Relaxed structures: LiGaS2

One point defect at a time was put into LiGaS2: Li vacancy; Ga vacancy; Ga interstitial. The perfect cell has 28 atoms. Its lattice was held, and the atoms relaxed.

LiGaS2 (R3m), relaxed in PBE (GPAW):
{"group": "R3m", "cell": {"a": 3.839, "c": 19.52}, "sites": [["Ga", "3a", 0, 0, 0.9893], ["Li", "3a", 0, 0, 0.5088], ["S", "3a", 0, 0, 0.3747], ["S", "3a", 0, 0, 0.8772]]}

A neutral Li vacancy in LiGaS2 (R3m), 28-atom cell, spin-polarized, relaxed in PBE (GPAW):
{"group": "R3", "cell": {"a": 10.158, "c": 19.52}, "sites": [["Ga", "3a", 0, 0, 0.7035], ["Ga", "9b", 0.0476, 0.2363, 0.3707], ["Ga", "9b", 0.1463, 0.7141, 0.7035], ["Li", "9b", 0.0579, 0.2467, 0.8893], ["Li", "9b", 0.1434, 0.7231, 0.2232], ["S", "3a", 0, 0, 0.0898], ["S", "3a", 0, 0, 0.5908], ["S", "9b", 0.0411, 0.2144, 0.2587], ["S", "9b", 0.0468, 0.2381, 0.7549], ["S", "9b", 0.1415, 0.7154, 0.0897], ["S", "9b", 0.1474, 0.7231, 0.5909]]}

A neutral Ga vacancy in LiGaS2 (R3m), 28-atom cell, spin-polarized, relaxed in PBE (GPAW):
{"group": "R3", "cell": {"a": 10.158, "c": 19.52}, "sites": [["Ga", "9b", 0.0405, 0.2422, 0.6623], ["Ga", "9b", 0.1478, 0.7238, 0.9949], ["Li", "3a", 0, 0, 0.504], ["Li", "9b", 0.0427, 0.2378, 0.1672], ["Li", "9b", 0.1348, 0.717, 0.5044], ["S", "3a", 0, 0, 0.3755], ["S", "3a", 0, 0, 0.8579], ["S", "9b", 0.0427, 0.234, 0.5479], ["S", "9b", 0.0488, 0.2459, 0.0421], ["S", "9b", 0.1366, 0.7066, 0.3752], ["S", "9b", 0.1427, 0.7084, 0.8805]]}

A neutral Ga interstitial in LiGaS2 (R3m), 28-atom cell, relaxed in PBE (GPAW):
{"group": "R3", "cell": {"a": 10.158, "c": 19.52}, "sites": [["Ga", "3a", 0, 0, 0.0058], ["Ga", "3a", 0, 0, 0.8746], ["Ga", "9b", 0.0422, 0.2311, 0.5117], ["Ga", "9b", 0.1442, 0.7124, 0.8445], ["Li", "3a", 0, 0, 0.3586], ["Li", "9b", 0.0481, 0.4466, 0.6924], ["Li", "9b", 0.155, 0.7016, 0.3645], ["S", "3a", 0, 0, 0.2256], ["S", "3a", 0, 0, 0.7583], ["S", "9b", 0.0531, 0.2726, 0.8977], ["S", "9b", 0.0764, 0.2406, 0.4001], ["S", "9b", 0.1413, 0.7097, 0.2294], ["S", "9b", 0.1517, 0.716, 0.7268]]}
